Relaxed structures: Y5Si3

The amount of Pd in Y5Si3 was varied, by putting it in place of one Y atom (8-fold site) in cells of 32 and 16 atoms. In each cell the atoms and the lattice relaxed.

Y5Si3 (P63/mcm), relaxed in HISS:
{"group": "P6_3/mcm", "cell": {"a": 8.429, "c": 6.38}, "sites": [["Si", "6g", 0, 0.3945, 0.75], ["Y", "4d", "1/3", "2/3", 0], ["Y", "6g", 0, 0.2431, 0.25]]}

Pd substituting for Y (8-fold site) in Y5Si3 (P63/mcm), 5% Pd, relaxed in r2SCAN:
32
Lattice="8.4535 -0.0234 -0.0161 -4.2472 7.3701 0.0091 -0.0246 0.0016 12.604" pbc="T T T"
Y 4.092 2.457 -0.006
Y -1.051 1.905 1.454
Y 3.074 5.539 1.499
Y -2.117 7.324 1.533
Si 5.147 0.1 1.587
Si 5.73 4.461 1.552
Si 1.681 2.809 1.681
Y -0.076 4.904 2.936
Y 4.266 2.49 3.141
Si 3.298 0.005 4.673
Y 6.346 0.002 4.654
Y 0.987 1.827 4.66
Si 2.486 4.477 4.652
Y 5.207 5.575 4.706
Si -1.694 2.949 4.777
Y 4.126 2.467 6.293
Y -0.006 4.957 6.291
Y -1.07 1.833 7.842
Si -2.59 4.5 7.834
Y 2.043 0.018 7.898
Si 5.079 0.006 7.898
Si 1.618 2.94 7.921
Y 3.139 5.601 7.954
Y 4.279 2.508 9.452
Y -0.079 4.901 9.625
Si 3.261 0.124 10.924
Y 0.966 1.784 10.963
Si 2.605 4.489 10.98
Si 6.749 2.855 11.146
Y 1.995 7.319 11.128
Y -3.143 5.541 11.169
Pd 0.599 4.182 12.491

Pd substituting for Y (8-fold site) in Y5Si3 (P63/mcm), 5% Pd, relaxed in HSE06:
32
Lattice="8.4337 -0.0232 -0.0181 -4.2372 7.3499 0.0065 -0.0276 -0.0046 12.5819" pbc="T T T"
Y 4.088 2.443 -0.008
Y -1.041 1.87 1.461
Si 5.725 4.433 1.541
Y 3.078 5.529 1.493
Y -2.138 7.306 1.529
Si 5.117 0.089 1.58
Si 1.68 2.814 1.664
Y -0.076 4.884 2.926
Y 4.255 2.481 3.128
Y 6.344 -0.003 4.639
Si 2.477 4.451 4.647
Si 3.3 0.002 4.66
Y 0.979 1.81 4.653
Y 5.189 5.566 4.687
Si -1.695 2.946 4.77
Y 4.116 2.449 6.279
Y -0.008 4.946 6.276
Y -1.059 1.816 7.835
Si -2.58 4.475 7.812
Y 2.028 0.016 7.89
Si 5.058 0.004 7.887
Si 1.62 2.938 7.901
Y 3.135 5.588 7.929
Y 4.274 2.504 9.438
Y -0.082 4.879 9.606
Si 3.266 0.119 10.898
Y 0.966 1.773 10.96
Si 2.588 4.459 10.961
Si 6.728 2.857 11.134
Y -3.15 5.539 11.145
Y 2.015 7.295 11.097
Pd 0.548 4.192 12.468

Pd substituting for Y (8-fold site) in Y5Si3 (P63/mcm), 5% Pd, relaxed in HISS:
32
Lattice="8.431 -0.0222 -0.0184 -4.235 7.3421 0.0075 -0.028 -0.0032 12.5885" pbc="T T T"
Y 4.089 2.45 -0.007
Y -1.044 1.873 1.462
Y 3.079 5.527 1.496
Y -2.144 7.301 1.528
Si 5.114 0.091 1.579
Si 5.72 4.431 1.559
Si 1.682 2.81 1.67
Y -0.073 4.885 2.925
Y 4.243 2.472 3.13
Y 6.342 -0.001 4.644
Si 3.299 0.003 4.67
Y 0.976 1.808 4.656
Si 2.474 4.448 4.657
Y 5.186 5.562 4.686
Si -1.696 2.944 4.763
Y 4.121 2.454 6.282
Y -0.014 4.936 6.28
Y -1.059 1.815 7.846
Si -2.58 4.47 7.828
Y 2.025 0.017 7.891
Si 5.056 0.004 7.881
Si 1.619 2.936 7.902
Y 3.135 5.584 7.932
Y 4.262 2.491 9.443
Y -0.077 4.882 9.616
Si 3.264 0.119 10.913
Y 0.965 1.769 10.966
Si 2.594 4.455 10.96
Si 6.724 2.852 11.122
Y -3.151 5.533 11.147
Y 2.019 7.29 11.105
Pd 0.576 4.187 12.471

Pd substituting for Y (8-fold site) in Y5Si3 (P63/mcm), 10% Pd, relaxed in r2SCAN:
16
Lattice="0.0496 0.0001 6.1805 8.3321 -0.0018 0.0701 -4.1676 7.4071 -0.035" pbc="T T T"
Y 4.151 2.36 0.049
Pd 0 4.345 0.01
Si -2.463 4.514 1.342
Y -1.008 1.864 1.521
Si 1.656 2.93 1.481
Y 3.055 5.629 1.494
Y -2.034 7.386 1.516
Si 5.063 0.147 1.804
Y 4.182 2.753 3.139
Y 0.01 4.896 3.102
Si 3.294 0.148 4.472
Y 1.032 1.863 4.681
Y -3.034 5.632 4.714
Y 2.055 7.387 4.691
Si 6.701 2.933 4.805
Si 2.486 4.515 4.861

Pd substituting for Y (8-fold site) in Y5Si3 (P63/mcm), 10% Pd, relaxed in PBEsol:
16
Lattice="0.0746 -0.0001 6.0522 8.2262 -0.0002 0.1032 -4.1133 7.307 -0.0517" pbc="T T T"
Pd -0.011 4.416 0.013
Y 4.101 2.259 0.064
Si -2.379 4.409 1.218
Si 1.642 2.922 1.393
Y -0.986 1.815 1.506
Y 3.04 5.573 1.496
Y -2.028 7.278 1.455
Si 4.97 0.13 1.892
Y 0.026 4.801 3.038
Y 4.14 2.782 3.09
Si 3.308 0.13 4.289
Y 1.038 1.815 4.571
Y -2.989 5.573 4.581
Y 2.08 7.278 4.623
Si 6.636 2.922 4.788
Si 2.431 4.408 4.858

Pd substituting for Y (8-fold site) in Y5Si3 (P63/mcm), 10% Pd, relaxed in HSE06:
16
Lattice="0.0458 -0.0002 6.1775 8.3149 -0.0009 0.065 -4.1582 7.3865 -0.0327" pbc="T T T"
Y 4.145 2.346 0.046
Pd -0.007 4.345 0.012
Si -2.456 4.49 1.339
Y -1.001 1.848 1.526
Si 1.658 2.934 1.47
Y 3.054 5.626 1.488
Y -2.049 7.365 1.524
Si 5.04 0.147 1.797
Y 4.17 2.744 3.134
Y 0.01 4.882 3.101
Si 3.297 0.148 4.471
Y 1.023 1.848 4.676
Y -3.033 5.627 4.716
Y 2.069 7.365 4.68
Si 6.68 2.935 4.801
Si 2.477 4.49 4.863

Pd substituting for Y (8-fold site) in Y5Si3 (P63/mcm), 10% Pd, relaxed in HISS:
16
Lattice="0.0399 -0.0004 6.1837 8.3192 -0.0006 0.0571 -4.1601 7.3825 -0.029" pbc="T T T"
Y 4.147 2.363 0.041
Pd -0.01 4.323 0.013
Si -2.471 4.494 1.363
Y -1.003 1.852 1.528
Si 1.658 2.931 1.48
Y 3.054 5.618 1.487
Y -2.047 7.364 1.526
Si 5.046 0.148 1.772
Y 4.169 2.722 3.133
Y 0.007 4.887 3.105
Si 3.29 0.149 4.494
Y 1.02 1.853 4.681
Y -3.038 5.619 4.722
Y 2.061 7.363 4.683
Si 6.678 2.931 4.788
Si 2.488 4.494 4.844
